Trigonal Hf2ZrTiN4 from first principles

The starting structure is that of HfN (P6_3/mmc), with 1/4 of the Hf replaced by Ti and 1/4 of the Hf replaced by Zr in one ordered arrangement.

r2SCAN: meta-GGA DFT (our DFT code), gave the structure
PBEsol: plane-wave DFT (our DFT code), relaxed for itself

Computing times, on virtual CPUs of a shared Intel Xeon server
Method | k-points | One run
r2SCAN (our DFT code) | 15×15×4 | 2.7 min on 1 CPU
PBEsol (our DFT code) | 15×15×4 | 85 s on 1 CPU
SCAN (VASP) | 15×15×4 | not given
HSE06 (our DFT code) | 12×12×3 | 99 s on 6 CPUs
HSEsol (our DFT code) | 12×12×3 | 1.8 min on 6 CPUs
PBEsol+DMFT (w2dynamics) | 16×16×4 | not given
One run is the wall time to compute the 8-atom cell from scratch, at fixed geometry with those k-points, plus any analysis of its bands, orbitals and charges, which differs between methods. DMFT's k-points and times are for primitive cells, which can have fewer atoms, and one run covers its bands and all the iterations of its loop.

The resistivity is only the part that phonons cause in a perfect, ordered crystal, by the Boltzmann equation with harmonic phonons and no thermal expansion. In tests, half of 74 compounds measured 1.1 to 2 times r2SCAN's value, or 1.2 to 2.1 times PBEsol's, in part from their defects. A quarter measured more, carbides often several times as much, and a few about a third less than was computed. Spin-orbit coupling is left out, and can matter with Hf: in tests with Ta, W, Re, Ir and Pt, leaving it out put the resistivity 4 to 36% low. The mean over directions is the inverse of the mean conductivity, and is near a polycrystal's value.

{"space_group": "P3m1 (No. 156)", "abc_angstrom": [3.107, 3.107, 10.737], "angles": [90, 90, 120], "sites": [["N", "1b", 0.3333, 0.6667, 0.0002], ["N", "1b", 0.3333, 0.6667, 0.2531], ["N", "1b", 0.3333, 0.6667, 0.5055], ["N", "1b", 0.3333, 0.6667, 0.741], ["Ti", "1c", 0.6667, 0.3333, 0.6242], ["Zr", "1a", 0, 0, 0.8693], ["Hf", "1a", 0, 0, 0.3809], ["Hf", "1c", 0.6667, 0.3333, 0.1257]]}

Property | Method and value
Formation energy (eV/atom) | r2SCAN gives −1.829, PBEsol gives −1.818
Volume per atom (Å³) | r2SCAN gives 11.22, PBEsol gives 11.01
Resistivity from phonons at 300 K (mean over directions), in μΩ cm | r2SCAN gives 23.5, PBEsol gives 17.9
Bulk modulus (GPa) | PBEsol gives 274

It has no band gap in r2SCAN, and the states at the Fermi level are mainly Hf d, Ti d and Zr d. It has none in HSE06 or HSEsol either. Dynamical mean-field theory (PBEsol+DMFT in w2dynamics; U = 4.6 eV and J = 0.57 eV on Ti d; a static U of 6 eV on N p) describes the paramagnet at 600 K. Such results depend on U and J, and some true Mott insulators stay metals. The paramagnet is a Fermi liquid. It has a mass enhancement of 1.1 and no large unscreened d moment.

At 0 K, r2SCAN finds no imaginary vibration in a supercell of 400 atoms.